Computed properties of Zr2V2PtSe10 (P3m1)

Zr2V2PtSe10 was modelled from Zr2Sn2PtSe10 (P3m1; itself made from SnSe2 by substitution) by replacing Sn by V.

The geometry is from r2SCAN+rVV10 (VASP, 500 eV cutoff) under symmetry constraints. Values from rev-vdW-DF2 (VASP) follow a separate relaxation.

Computing times, on virtual CPUs of a shared Intel Xeon server
Method | k-points | One run
r2SCAN+rVV10 (VASP) | 9×9×1 | not given
rev-vdW-DF2 (VASP) | 9×9×1 | not given
PBEsol+DMFT (w2dynamics) | 10×10×1 | 19 min on 8 CPUs
One run is the wall time to compute the 15-atom cell from scratch, at fixed geometry with those k-points, plus any analysis of its bands, orbitals and charges, which differs between methods. DMFT's k-points and times are for primitive cells, which can have fewer atoms, and one run covers its bands and all the iterations of its loop.

A machine-learned potential finds that this structure, once disturbed, distorts and gains at least 8 meV per atom. r2SCAN+rVV10 tends to overstate a metal's moments. The density of states is a broadened average over interpolated bands, and can be 20% or more from the value at the Fermi level itself. Bulk Zr2V2PtSe10 was computed with parallel spins. At its relaxed geometry under rev-vdW-DF2, one antiparallel start ends within 15 meV per magnetic atom, so the true order is left open.

The crystal is trigonal (P3m1). Its primitive cell in POSCAR format:
Zr2V2PtSe10
1.0
3.663 0 0
-1.8315 3.1723 0
0 0 29.3961
Se Zr V Pt
10 2 2 1
Direct
0.6667 0.3333 0.1479
0.3333 0.6667 0.0564
0.6667 0.3333 0.3392
0.3333 0.6667 0.2388
0.6667 0.3333 0.5511
0.3333 0.6667 0.4499
0.6667 0.3333 0.7491
0.3333 0.6667 0.6485
0.6667 0.3333 0.9597
0.3333 0.6667 0.8598
0 0 0.3947
0 0 0.8044
0 0 0.0076
0 0 0.5998
0 0 0.1931

Method | Formation energy (eV/atom) | Spin moment per atom (μB) | Volume per atom (Å³) | Density of states within 0.4 eV of E_F (states/eV per atom)
r2SCAN+rVV10 | −1.015 | 0.15 | 22.77 | 0.39
rev-vdW-DF2 | −0.857 | 0.15 | 22.28 | 0.47

It has no band gap in r2SCAN+rVV10, and the states at the Fermi level are mainly V d and Se p. The hybrid HSE06 in the program VASP has no result, as it failed a test of convergence. Dynamical mean-field theory (PBEsol+DMFT in w2dynamics; U = 4.9 eV and J = 0.64 eV on V d; a static U of 3 eV on Se p) describes the paramagnet at 600 K. Such results depend on U and J, and some true Mott insulators stay metals. The paramagnet is a metal whose quasiparticles are damped, so its mass enhancement is rough. It has a mass enhancement of 2.1 and unscreened d moments of up to 1.3 μB.